Relaxed structures: RhPd8

In RhPd8, a fraction x of the Pd atoms was replaced by Au. Every composition used one cell of 9 atoms with 8 of these sites, and the atoms and the lattice relaxed.

RhPd5Au3 (Imm2), spin-polarized, relaxed in PBEsol (VASP):
{"group": "Imm2", "cell": {"a": 3.913, "b": 8.366, "c": 8.368}, "sites": [["Au", "2a", 0, 0, 0.3343], ["Au", "4d", 0, 0.3337, 0.3333], ["Pd", "2a", 0, 0, 0.6678], ["Pd", "4d", 0, 0.3314, 0.0011], ["Pd", "4d", 0, 0.3353, 0.6633], ["Rh", "2a", 0, 0, 0.0025]]}

RhPd3Au5 (Imm2), relaxed in PBEsol (VASP):
{"group": "Imm2", "cell": {"a": 3.92, "b": 8.521, "c": 8.48}, "sites": [["Au", "2a", 0, 0, 0.3291], ["Au", "4d", 0, 0.3311, 0.0018], ["Au", "4d", 0, 0.3357, 0.3342], ["Pd", "2a", 0, 0, 0.6693], ["Pd", "4d", 0, 0.3366, 0.6637], ["Rh", "2a", 0, 0, 0.0022]]}

RhPdAu7 (Imm2), relaxed in PBEsol (VASP):
{"group": "Imm2", "cell": {"a": 3.996, "b": 8.549, "c": 8.58}, "sites": [["Au", "2a", 0, 0, 0.6677], ["Au", "4d", 0, 0.3327, 0.9983], ["Au", "4d", 0, 0.3342, 0.336], ["Au", "4d", 0, 0.3374, 0.6657], ["Pd", "2a", 0, 0, 0.331], ["Rh", "2a", 0, 0, 0.0014]]}

RhAu8 (I4/mmm), relaxed in PBEsol (VASP):
{"group": "I4/mmm", "cell": {"a": 8.573, "c": 4.059}, "sites": [["Au", "8h", 0.1642, 0.1642, 0.5], ["Au", "8i", 0, 0.3307, 0], ["Rh", "2a", 0, 0, 0]]}
